BaPdSe3 (P63/mmc)

BaPdSe3 was modelled from BaPdO3 (P63/mmc) by replacing O by Se.

Our DFT code relaxed the cell in r2SCAN, with our DFT code's soft PAW datasets, plane waves to 500 eV, Gaussian smearing of 0.1 eV. That geometry also served for revTPSS (VASP). A copy was also relaxed with PBEsol (our DFT code) and the machine-learned potential MACE-MPA-0.

Computing times, on virtual CPUs of a shared AMD EPYC server
Method | k-points | One run
r2SCAN (our DFT code) | 6×6×6 | 83 s on 1 CPU
r2SCAN (VASP) | 6×6×6 | not given
PBEsol (our DFT code) | 6×6×6 | 40 s on 1 CPU
revTPSS (VASP) | 6×6×6 | not given
MACE-MPA-0 | n/a | under 1 s on 1 CPU
PBEsol+DMFT (w2dynamics) | 6×6×6 | not given
One run is the wall time to compute the 10-atom cell from scratch, at fixed geometry with those k-points, plus any analysis of its bands, orbitals and charges, which differs between methods. DMFT's k-points and times are for primitive cells, which can have fewer atoms, and one run covers its bands and all the iterations of its loop.

A machine-learned potential finds that this structure, once disturbed, distorts and gains at least 31 meV per atom. The density of states is a broadened average over interpolated bands, and can be 20% or more from the value at the Fermi level itself.

Hexagonal, P63/mmc (No. 194), with a = 6.926 Å, c = 6.319 Å
Se 6h (0.3297, 0.1648, 1/4)
Pd 2a (0, 0, 0)
Ba 2c (1/3, 2/3, 1/4)

Formation energy (eV/atom): r2SCAN gives −1.056, PBEsol gives −0.928, MACE-MPA-0 gives −0.925
Volume per atom (Å³): r2SCAN gives 26.25, PBEsol gives 24.62, MACE-MPA-0 gives 26.00
Density of states at E_F (states/eV per atom): r2SCAN gives 0.20, PBEsol gives 0.49, revTPSS gives 0.27
Highest phonon at Γ (cm⁻¹): PBEsol gives 238, MACE-MPA-0 gives 206

It has no band gap in r2SCAN, and the states at the Fermi level are mainly Se p. Dynamical mean-field theory (PBEsol+DMFT in w2dynamics; U = 5.2 eV and J = 0.7 eV on Pd d; a static U of 3 eV on Se p) describes the paramagnet at 600 K. Such results depend on U and J, and some true Mott insulators stay metals. The paramagnet is a Fermi liquid. It has a mass enhancement of 1.0 and no large unscreened d moment.

At 0 K, PBEsol finds it unstable, with imaginary vibration at the zone centre (down to 48i cm⁻¹).